Relaxed structures: Nb2FePtSn2

One point defect at a time was put into Nb2FePtSn2: Nb-on-Fe antisite; Nb vacancy. The perfect cell has 24 atoms. Its lattice was held, and the atoms relaxed.

Nb2FePtSn2 (I-42d), relaxed in r2SCAN:
{"group": "I-42d", "cell": {"a": 6.117, "c": 12.119}, "sites": [["Fe", "4a", 0, 0, 0], ["Nb", "8d", 0.2327, 0.25, 0.125], ["Pt", "4b", 0, 0, 0.5], ["Sn", "8d", 0.2388, 0.75, 0.125]]}

A neutral Nb-on-Fe antisite in Nb2FePtSn2 (I-42d), 24-atom cell, spin-polarized, relaxed in r2SCAN:
24
Lattice="-3.0583 -3.0583 -6.0596 3.0583 3.0583 -6.0596 6.1167 -6.1167 0" pbc="T T T"
Nb 4.642 -4.671 -10.67
Nb 1.449 -1.544 -10.605
Nb 6.117 -3.058 -9.079
Nb 1.514 -4.493 -7.582
Nb -1.514 -1.623 -7.582
Sn 1.501 -1.603 -7.597
Sn 4.515 -4.547 -7.518
Nb 4.494 -1.576 -7.498
Nb 1.623 1.576 -7.498
Fe 3.028 -2.994 -6.058
Pt 0.02 -0.01 -6.061
Pt 6.096 0.01 -6.061
Fe 3.089 2.994 -6.058
Sn 1.573 -4.534 -4.609
Nb 4.533 -4.504 -4.61
Sn -1.573 -1.583 -4.609
Nb 1.61 -1.515 -4.545
Sn 4.512 -1.508 -4.518
Sn 1.605 1.508 -4.518
Pt 0 -3.058 -3.035
Pt 6.117 -3.058 -3.032
Fe 3.058 0 -3.029
Sn 4.66 -4.628 -1.459
Sn 1.557 -1.456 -1.537

A neutral Nb-on-Fe antisite in Nb2FePtSn2 (I-42d), 24-atom cell, spin-polarized, relaxed in PBEsol (doubtful):
24
Lattice="-3.0414 -3.0414 -6.0233 3.0414 3.0414 -6.0233 6.0825 -6.0825 0" pbc="T T T"
Nb 4.63 -4.656 -10.603
Nb 1.431 -1.533 -10.559
Pt 3.041 -6.083 -9.033
Fe 0 -3.041 -9.03
Sn 1.485 -1.588 -7.558
Nb 1.506 -4.457 -7.535
Sn 4.484 -4.509 -7.47
Nb -1.507 -1.626 -7.535
Nb 4.453 -1.569 -7.439
Nb 1.63 1.569 -7.439
Fe 3.007 -2.955 -6.021
Pt 0.011 0 -6.025
Pt 6.071 0 -6.025
Fe 3.076 2.955 -6.021
Sn 1.563 -4.499 -4.586
Nb 4.494 -4.467 -4.579
Sn -1.563 -1.584 -4.586
Nb 1.61 -1.508 -4.536
Sn 4.488 -1.495 -4.485
Sn 1.595 1.496 -4.485
Nb 3.041 -6.083 -3.012
Pt 0 -3.041 -3.015
Sn 1.556 -1.453 -1.535
Sn 4.639 -4.614 -1.446

A neutral Nb vacancy in Nb2FePtSn2 (I-42d), 24-atom cell, spin-polarized, relaxed in r2SCAN:
23
Lattice="-3.0583 -3.0583 -6.0596 3.0583 3.0583 -6.0596 6.1167 -6.1167 0" pbc="T T T"
Nb 4.678 -4.6 -10.605
Nb 1.449 -1.522 -10.609
Pt 3.053 -6.117 -9.078
Fe 0.005 -3.048 -9.086
Nb 1.528 -4.497 -7.593
Sn 4.641 -4.529 -7.558
Nb -1.534 -1.596 -7.562
Nb 4.597 -1.597 -7.59
Sn 1.525 -1.527 -7.575
Fe 3.062 -3.047 -6.083
Pt 6.038 -6.187 -5.98
Fe -3.004 -3.015 -6.006
Sn 1.611 -4.585 -4.617
Sn 1.586 1.518 -4.608
Nb 4.512 -4.586 -4.54
Nb 1.599 -1.507 -4.539
Sn 4.519 -1.522 -4.55
Sn 4.512 -7.661 -4.384
Fe 2.992 -6.06 -3.065
Pt 0.075 -3.122 -3.089
Sn 4.593 -4.765 -1.516
Sn 1.478 -1.454 -1.532
Pt 3.064 -3.061 -0.032

A neutral Nb vacancy in Nb2FePtSn2 (I-42d), 24-atom cell, spin-polarized, relaxed in PBEsol (doubtful):
23
Lattice="-3.0414 -3.0414 -6.0233 3.0414 3.0414 -6.0233 6.0825 -6.0825 0" pbc="T T T"
Nb 4.658 -4.572 -10.547
Nb 1.402 -1.523 -10.542
Nb -1.522 -1.619 -7.555
Nb 1.517 -4.48 -7.531
Sn 4.575 -4.489 -7.527
Sn 1.519 -1.603 -7.53
Nb 4.567 -1.626 -7.506
Fe -2.96 -3.009 -5.958
Fe 3.04 -3.029 -6.002
Pt -0.017 -0.02 -6.022
Sn 1.582 -4.542 -4.553
Sn 1.568 1.532 -4.572
Nb 4.462 -4.538 -4.521
Nb 1.646 -1.477 -4.505
Sn 4.513 -1.512 -4.503
Sn 4.496 -7.591 -4.431
Fe 2.963 -6.033 -3.078
Pt 0.02 -3.052 -3.016
Pt 6.069 -3.054 -2.994
Fe 3.029 0.01 -3.038
Sn 4.569 -4.77 -1.507
Sn 1.511 -1.439 -1.506
Pt 3.055 -3.049 -0.017
